Computed properties of MnAu4In3 (I4/mmm)

This crystal was modelled from MnAu4Zn3 (I4/mmm) by replacing Zn by In.

Method
PBEsol: plane-wave DFT (VASP), gave the structure
MACE-MPA-0: machine-learned potential, relaxed for itself

Computing times, on virtual CPUs of a shared Intel Xeon server
Method | k-points | One run
PBEsol (VASP) | 8×8×8 | not given
OFR2 (VASP) | 8×8×8 | not given
r2SCAN (VASP) | 8×8×8 | not given
MACE-MPA-0 | n/a | under 1 s on 1 CPU
PBEsol+DMFT (w2dynamics) | 8×8×8 | 6.6 min on 8 CPUs
One run is the wall time to compute the 8-atom cell from scratch, at fixed geometry with those k-points, plus any analysis of its bands, orbitals and charges, which differs between methods. DMFT's k-points and times are for primitive cells, which can have fewer atoms, and one run covers its bands and all the iterations of its loop.

A machine-learned potential finds that this structure, once disturbed, distorts and gains at least 28 meV per atom. The formation energy's elemental references include antiferromagnetic fcc Mn. The anisotropy is the energy with the spins across an axis, as a mean over such directions, less that with them along it. Here that axis is the crystal's main axis of symmetry. It is the spin-orbit part alone, with no dipolar or shape energy, for a perfectly ordered crystal at 0 K, from the magnetic force theorem on a finer k-mesh than the one listed (in the first method, 14×14×14). In tests on 17 metals, PBEsol gave the measured sign for 16, but came within a factor of two for only 10. Bulk MnAu4In3 was computed with parallel spins. At its relaxed geometry under PBEsol, one antiparallel start ends about 45 meV per magnetic atom higher, and no other order was tried.

Structure
data_MnAu4In3
_symmetry_space_group_name_H-M 'I4/mmm'
_symmetry_Int_Tables_number 139
_cell_length_a 4.782
_cell_length_b 4.782
_cell_length_c 12.987
_cell_angle_alpha 90
_cell_angle_beta 90
_cell_angle_gamma 90
loop_
_atom_site_label
_atom_site_fract_x
_atom_site_fract_y
_atom_site_fract_z
Mn1 0 0 0
In1 0 0 0.5
In2 0 0 0.2417
Au1 0 0.5 0.1159

Properties
Method | Formation energy (eV/atom) | Spin moment per atom (μB) | Volume per atom (Å³) | Magnetocrystalline anisotropy (positive for an easy axis), in meV/atom
PBEsol | −0.078 | 0.50 | 18.56 | −0.049
MACE-MPA-0 | −0.104 | n/a | 19.73 | n/a

It has no band gap in PBEsol. Dynamical mean-field theory (PBEsol+DMFT in w2dynamics; U = 6 eV and J = 0.76 eV on Mn d) describes the paramagnet at 600 K. Such results depend on U and J. The paramagnet is a metal whose carriers scatter strongly off the large moments of Mn, so no mass enhancement is given. It has unscreened d moments of up to 3.8 μB.

Stability
At 0 K, MACE-MPA-0 finds a vibration that is very soft or unstable.